Relaxed structures: Cu3SbS4

In Cu3SbS4, one S atom in 16 (site 2 of 3) was replaced by As, Se or Br. All runs used one cell of 32 atoms, in which the atoms and the lattice relaxed.

Cu3SbS4 (Pmn21), relaxed in HSE06:
{"group": "Pmn2_1", "cell": {"a": 7.601, "b": 6.598, "c": 6.295}, "sites": [["Cu", "2a", 0, 0.1605, 0.9995], ["Cu", "4b", 0.2496, 0.6698, 0.9963], ["S", "2a", 0, 0.1699, 0.6307], ["S", "2a", 0, 0.8283, 0.1229], ["S", "4b", 0.2448, 0.3395, 0.1286], ["Sb", "2a", 0, 0.8318, 0.5014]]}

As substituting for S (site 2 of 3) in Cu3SbS4 (Pmn21), 1 in 16, relaxed in r2SCAN:
32
Lattice="0 6.553 6.2955 0 -6.5596 6.3023 7.5496 -0.0033 6.2989" pbc="T T T"
S 0 -1.223 2.353
Sb 0 1.089 3.119
S 3.759 1.215 5.428
S 1.812 -2.273 5.463
S 0 1.079 5.555
As 0 -5.467 5.771
Cu 0 -1.1 6.273
Sb 3.776 -1.069 6.293
Cu 1.861 2.172 6.285
Cu 0 5.358 6.344
Cu 1.957 -4.346 6.353
S 2.003 -4.293 8.646
S 0 -1.156 8.558
S 1.946 2.226 8.562
S 5.546 2.264 8.643
S 3.784 -1.102 8.744
S 3.766 5.454 8.741
Cu 3.743 1.089 9.449
Cu 5.671 4.407 9.448
Cu 3.806 -5.467 9.452
Cu 5.64 -2.217 9.474
Cu 1.879 -2.15 9.451
Sb 0 1.084 9.518
Cu 1.91 4.339 9.47
S 1.808 -2.259 11.738
S 3.79 1.212 11.727
S 5.742 4.297 11.734
S 5.738 -2.276 11.761
Sb 3.774 -1.072 12.592
Cu 5.688 2.168 12.584
Cu 5.592 -4.349 12.652
S 5.604 2.223 14.861

As substituting for S (site 2 of 3) in Cu3SbS4 (Pmn21), 1 in 16, relaxed in PBEsol:
32
Lattice="0 6.4886 6.249 0 -6.4928 6.2535 7.5073 -0.0021 6.2512" pbc="T T T"
S 0 -1.25 2.328
Sb 0 1.087 3.092
S 1.756 -2.276 5.407
S 3.728 1.251 5.372
S 0 1.063 5.554
As 0 -5.42 5.773
Cu 0 -1.091 6.225
Sb 3.745 -1.057 6.242
Cu 1.844 2.156 6.238
Cu 1.964 -4.308 6.31
Cu 0 5.271 6.315
S 0 -1.177 8.483
S 1.96 2.217 8.489
S 2.034 -4.229 8.564
S 5.473 2.262 8.561
S 3.766 -1.086 8.721
S 3.742 5.405 8.719
Cu 3.786 -5.411 9.377
Cu 5.612 -2.189 9.402
Cu 1.867 -2.121 9.37
Sb 0 1.076 9.445
Cu 3.721 1.08 9.375
Cu 1.896 4.302 9.4
Cu 5.64 4.37 9.368
S 1.768 -2.24 11.628
S 3.779 1.248 11.623
S 5.739 4.25 11.626
S 5.751 -2.278 11.658
Sb 3.763 -1.059 12.493
Cu 5.663 2.154 12.489
Cu 5.543 -4.31 12.561
S 5.548 2.215 14.74

As substituting for S (site 2 of 3) in Cu3SbS4 (Pmn21), 1 in 16, relaxed in HSE06:
32
Lattice="0 6.6306 6.331 0 -6.6403 6.3411 7.5538 -0.0049 6.336" pbc="T T T"
S 0 -1.161 2.373
Sb 0 1.088 3.146
S 1.871 -2.251 5.513
S 0 1.12 5.53
S 3.822 1.127 5.474
As 0 -5.49 5.762
Cu 0 -1.071 6.308
Sb 3.798 -1.105 6.33
Cu 1.908 2.161 6.317
Cu 0 5.505 6.332
Cu 1.97 -4.366 6.432
S 0 -1.101 8.619
S 1.918 2.233 8.628
S 1.946 -4.374 8.749
S 3.782 -1.143 8.716
S 5.608 2.262 8.744
S 3.772 5.493 8.711
Cu 3.816 -5.578 9.489
Cu 5.646 -2.251 9.52
Cu 1.859 -2.162 9.522
Cu 3.738 1.057 9.484
Cu 1.907 4.384 9.515
Cu 5.695 4.473 9.517
Sb 0 1.109 9.553
S 1.851 -2.287 11.846
S 5.683 -2.256 11.849
S 3.732 1.122 11.81
S 5.703 4.348 11.84
Sb 3.756 -1.11 12.666
Cu 5.646 2.156 12.653
Cu 5.584 -4.371 12.768
S 5.636 2.228 14.964

Se substituting for S (site 2 of 3) in Cu3SbS4 (Pmn21), 1 in 16, relaxed in r2SCAN:
32
Lattice="0 6.5655 6.29 0 -6.5646 6.2891 7.5723 0.0005 6.2895" pbc="T T T"
S 0 -1.202 2.338
Sb 0 1.096 3.133
S 3.768 1.183 5.439
S 1.826 -2.236 5.453
Se 0 -5.464 5.629
S 0 1.093 5.569
Cu 1.992 -4.327 6.349
Cu 0 -1.097 6.284
Sb 3.797 -1.085 6.287
Cu 1.874 2.173 6.296
Cu 0 5.343 6.348
S 1.994 -4.302 8.623
S 0 -1.186 8.569
S 1.982 2.255 8.576
S 5.579 2.263 8.623
S 3.785 -1.097 8.726
S 3.787 5.468 8.727
Cu 3.798 -5.474 9.441
Cu 1.898 -2.162 9.447
Sb 0 1.096 9.379
Cu 3.774 1.091 9.441
Cu 5.675 4.403 9.447
Cu 5.657 -2.187 9.454
Cu 1.915 4.378 9.455
S 1.818 -2.267 11.73
S 5.746 -2.235 11.743
S 3.804 1.183 11.728
S 5.754 4.298 11.731
Cu 5.58 -4.327 12.639
Sb 3.776 -1.084 12.577
Cu 5.699 2.173 12.585
S 5.59 2.256 14.866

Se substituting for S (site 2 of 3) in Cu3SbS4 (Pmn21), 1 in 16, relaxed in PBEsol:
32
Lattice="0 6.5028 6.2401 0 -6.5036 6.2409 7.5295 -0.0004 6.2405" pbc="T T T"
S 0 -1.238 2.31
Sb 0 1.094 3.102
S 1.778 -2.227 5.396
S 3.744 1.213 5.386
Se 0 -5.421 5.63
S 0 1.074 5.577
Cu 0 -1.089 6.238
Sb 3.777 -1.079 6.242
Cu 1.864 2.147 6.243
Cu 1.982 -4.287 6.292
Cu 0 5.287 6.298
S 2.032 -4.245 8.538
S 0 -1.222 8.496
S 2.015 2.249 8.497
S 5.498 2.258 8.538
S 3.764 -1.082 8.714
S 3.765 5.422 8.714
Sb 0 1.091 9.298
Cu 3.777 -5.424 9.372
Cu 5.629 -2.163 9.376
Cu 1.884 -2.142 9.366
Cu 3.752 1.079 9.372
Cu 1.9 4.34 9.375
Cu 5.645 4.362 9.365
S 1.771 -2.265 11.621
S 5.751 -2.228 11.637
S 3.786 1.213 11.626
S 5.759 4.238 11.621
Cu 5.548 -4.288 12.532
Sb 3.753 -1.08 12.482
Cu 5.665 2.147 12.484
S 5.515 2.248 14.738

Se substituting for S (site 2 of 3) in Cu3SbS4 (Pmn21), 1 in 16, relaxed in HSE06:
32
Lattice="0 6.616 6.3255 0 -6.6121 6.3215 7.621 0.0019 6.3235" pbc="T T T"
S 0 -1.139 2.367
Sb 0 1.11 3.148
S 1.883 -2.232 5.509
S 0 1.136 5.533
S 3.798 1.124 5.484
Se 0 -5.469 5.607
Cu 0 -1.06 6.304
Sb 3.819 -1.101 6.313
Cu 1.899 2.183 6.33
Cu 2.009 -4.37 6.393
Cu 0 5.44 6.375
S 0 -1.121 8.627
S 1.946 2.246 8.644
S 1.954 -4.36 8.701
S 3.812 -1.134 8.701
S 5.667 2.254 8.703
S 3.809 5.48 8.703
Sb 0 1.115 9.435
Cu 3.826 -5.557 9.479
Cu 1.899 -2.163 9.501
Cu 5.701 -2.197 9.509
Cu 3.795 1.057 9.481
Cu 1.92 4.417 9.511
Cu 5.721 4.451 9.503
S 1.876 -2.25 11.823
S 5.738 -2.23 11.832
S 3.823 1.126 11.808
S 5.744 4.364 11.825
Sb 3.802 -1.099 12.637
Cu 5.612 -4.368 12.716
Cu 5.722 2.185 12.654
S 5.675 2.248 14.968
